Computed properties of LaRuCoB2 (I-4m2)

The starting structure is a calculated one from the Alexandria database (agm005020015).

Our DFT code relaxed the cell in r2SCAN, with our DFT code's soft PAW datasets, plane waves to 500 eV, Gaussian smearing of 0.1 eV. A copy was also relaxed with the hybrid HSE06 (our DFT code).

Computing times, on virtual CPUs of a shared AMD EPYC server
Method | k-points | One run
r2SCAN (our DFT code) | 10×10×10 | 60 s on 1 CPU
mBEEF (VASP) | 10×10×10 | not given
r2SCAN+rVV10 (VASP) | 10×10×10 | not given
HSE06 (our DFT code) | 8×8×8 | 64 s on 4 CPUs
HSE12s (our DFT code) | 8×8×8 | 71 s on 4 CPUs
PBEsol+DMFT (w2dynamics) | 12×12×12 | not given
One run is the wall time to compute the 5-atom cell from scratch, at fixed geometry with those k-points, plus any analysis of its bands, orbitals and charges, which differs between methods. DMFT's k-points and times are for primitive cells, which can have fewer atoms, and one run covers its bands and all the iterations of its loop.

The properties listed below are for a state with no moment on Co. The plasma energy is the unscreened one, from the bands' slopes on the Fermi surface, which was sampled on a fine grid of its own, and not on the k-mesh. It is not the plasmon's energy, which is shifted by transitions between bands. Among metals that have been measured, Drude fits to optical data mostly come within 10% of such values for simple and noble metals. They are up to about 40% lower for transition metals and their compounds, and lower still for strongly correlated ones. The mean over directions is a root mean square. The resistivity is only the part that phonons cause in a perfect, ordered crystal, by the Boltzmann equation with harmonic phonons and no thermal expansion. In tests, half of 74 compounds measured 1.1 to 2 times r2SCAN's value, or 1.2 to 2.1 times PBEsol's, in part from their defects. A quarter measured more, carbides often several times as much, and a few about a third less than was computed. The mean over directions is the inverse of the mean conductivity, and is near a polycrystal's value. HSE06 tends to make a metal's bands too wide and its moments too large, so a GGA is often nearer to measurement.

The crystal is tetragonal (I-4m2). Its primitive cell in POSCAR format:
LaRuCoB2
1.0
0 -3.7914 0
-3.7914 0 0
1.8957 -1.8957 -5.0719
B Co Ru La
2 1 1 1
Direct
0.3269 0.6731 0.3463
0.6731 0.3269 0.6537
0.25 0.25 0.5
0.75 0.75 0.5
0 0 0

Property | Method and value
Formation energy (eV/atom) | r2SCAN gives −0.490, HSE06 gives −0.451
Volume per atom (Å³) | r2SCAN gives 14.58, HSE06 gives 14.49
Resistivity from phonons at 300 K (mean over directions), in μΩ cm | r2SCAN gives 28.3
Drude plasma energy (mean over directions), in eV | r2SCAN gives 2.75

It has no band gap in r2SCAN. It has none in HSE06 or HSE12s either. Dynamical mean-field theory (PBEsol+DMFT in w2dynamics; U = 7.3 eV and J = 0.88 eV on Co d; U = 4.7 eV and J = 0.62 eV on Ru d; no 4f states) describes the paramagnet at 600 K. Such results depend on U and J. The paramagnet is a Fermi liquid. It has a mass enhancement of 1.1 and no large unscreened d moment.

At 0 K, r2SCAN finds no imaginary vibration in a supercell of 320 atoms.